Relaxed structures: CdIn2O4

One point defect at a time was put into CdIn2O4: Cd vacancy; In-on-Cd antisite; In vacancy. The perfect cell has 28 atoms. Its lattice was held, and the atoms relaxed.

A neutral Cd vacancy in CdIn2O4 (Fd-3m), 28-atom cell, spin-polarized, relaxed in PBE (VASP):
{"group": "P-4m2", "cell": {"a": 6.599, "c": 9.332}, "sites": [["Cd", "1a", 0, 0, 0], ["Cd", "2g", 0, 0.5, 0.7473], ["In", "4j", 0, 0.2437, 0.3733], ["In", "4k", 0.2483, 0.5, 0.1228], ["O", "4j", 0, 0.2226, 0.612], ["O", "4j", 0, 0.2751, 0.1353], ["O", "4k", 0.2042, 0.5, 0.3581], ["O", "4k", 0.2775, 0.5, 0.8865]]}

A neutral In-on-Cd antisite in CdIn2O4 (Fd-3m), 28-atom cell, relaxed in PBE (VASP):
{"group": "P-4m2", "cell": {"a": 6.599, "c": 9.332}, "sites": [["Cd", "1a", 0, 0, 0], ["Cd", "2g", 0, 0.5, 0.7509], ["In", "1c", 0.5, 0.5, 0.5], ["In", "4j", 0, 0.2481, 0.3758], ["In", "4k", 0.2505, 0.5, 0.1244], ["O", "4j", 0, 0.2246, 0.6112], ["O", "4j", 0, 0.2783, 0.1415], ["O", "4k", 0.2326, 0.5, 0.3683], ["O", "4k", 0.2771, 0.5, 0.8877]]}
